Relaxed structures: ZrTiInN

Films of ZrTiInN with (11-20) faces were cut to different thicknesses. Each has the bulk's composition, and bare surfaces. Indices refer to the conventional cell of the ordered crystal (P-6m2). The in-plane lattice was held at the bulk's, and all atoms relaxed.

The (11-20) surface of ZrTiInN (P-6m2), 4.8 Å film, relaxed in PBE:
24
Lattice="14.5864 0 0 0 5.531 0 0 0 16.1934" pbc="T T F"
In 0 4.817 6.378
In 7.293 0.64 6.458
Zr 2.662 1.06 6.528
Zr 11.924 1.06 6.528
N 3.829 2.796 6.63
N 10.757 2.796 6.63
Ti 4.833 4.457 6.719
Ti 9.753 4.457 6.719
N 3.785 0.044 8.097
N 10.801 0.044 8.097
Ti 4.895 1.846 8.097
Ti 9.691 1.846 8.097
In 0 1.957 8.097
In 7.293 3.44 8.097
Zr 2.446 3.75 8.097
Zr 12.14 3.75 8.097
Ti 4.833 4.457 9.474
Ti 9.753 4.457 9.474
N 3.829 2.796 9.564
N 10.757 2.796 9.564
In 7.293 0.64 9.735
Zr 2.662 1.06 9.665
Zr 11.924 1.06 9.665
In 0 4.817 9.815

The (11-20) surface of ZrTiInN (P-6m2), 6.4 Å film, relaxed in PBE:
32
Lattice="14.5864 0 0 0 5.531 0 0 0 17.7901" pbc="T T F"
In 7.293 0.683 6.535
Zr 2.722 1.042 6.463
Zr 11.864 1.042 6.463
In 0 4.828 6.464
N 3.853 2.789 6.671
N 10.733 2.789 6.671
Ti 4.847 4.451 6.702
Ti 9.739 4.451 6.702
In 0 1.965 7.857
In 7.293 3.483 8.032
N 3.783 0.034 8.066
N 10.803 0.034 8.066
Zr 2.475 3.73 8.107
Zr 12.112 3.73 8.107
Ti 4.868 1.834 8.177
Ti 9.718 1.834 8.177
Ti 4.868 4.599 9.613
Ti 9.718 4.599 9.613
Zr 2.475 0.965 9.683
Zr 12.112 0.965 9.683
N 3.783 2.799 9.724
N 10.803 2.799 9.724
In 7.293 0.717 9.758
In 0 4.73 9.933
N 3.853 0.023 11.119
N 10.733 0.023 11.119
Ti 4.847 1.685 11.088
Ti 9.739 1.685 11.088
In 0 2.063 11.326
In 7.293 3.448 11.255
Zr 2.722 3.807 11.327
Zr 11.864 3.807 11.327

The (11-20) surface of ZrTiInN (P-6m2), 8.0 Å film, relaxed in PBE:
40
Lattice="14.5864 0 0 0 5.531 0 0 0 19.3868" pbc="T T F"
In 0 4.769 6.32
In 7.293 0.735 6.502
Zr 2.741 1.036 6.46
Zr 11.846 1.036 6.46
N 3.897 2.782 6.661
N 10.689 2.782 6.661
Ti 4.875 4.468 6.743
Ti 9.711 4.468 6.743
In 0 1.929 7.762
Zr 2.47 3.733 8.026
Zr 12.116 3.733 8.026
N 3.783 0.04 8.103
N 10.803 0.04 8.103
In 7.293 3.526 8.069
Ti 4.875 1.835 8.163
Ti 9.711 1.835 8.163
In 7.293 0.804 9.693
Zr 2.465 0.95 9.693
Zr 12.122 0.95 9.693
N 3.756 2.794 9.693
N 10.83 2.794 9.693
In 0 4.545 9.693
Ti 4.801 4.614 9.693
Ti 9.785 4.614 9.693
Ti 4.875 1.835 11.224
Ti 9.711 1.835 11.224
N 3.783 0.04 11.284
N 10.803 0.04 11.284
In 7.293 3.526 11.318
Zr 2.47 3.733 11.361
Zr 12.116 3.733 11.361
In 0 1.929 11.625
Ti 4.875 4.468 12.643
Ti 9.711 4.468 12.643
N 3.897 2.782 12.726
N 10.689 2.782 12.726
In 7.293 0.735 12.885
Zr 2.741 1.036 12.927
Zr 11.846 1.036 12.927
In 0 4.769 13.067
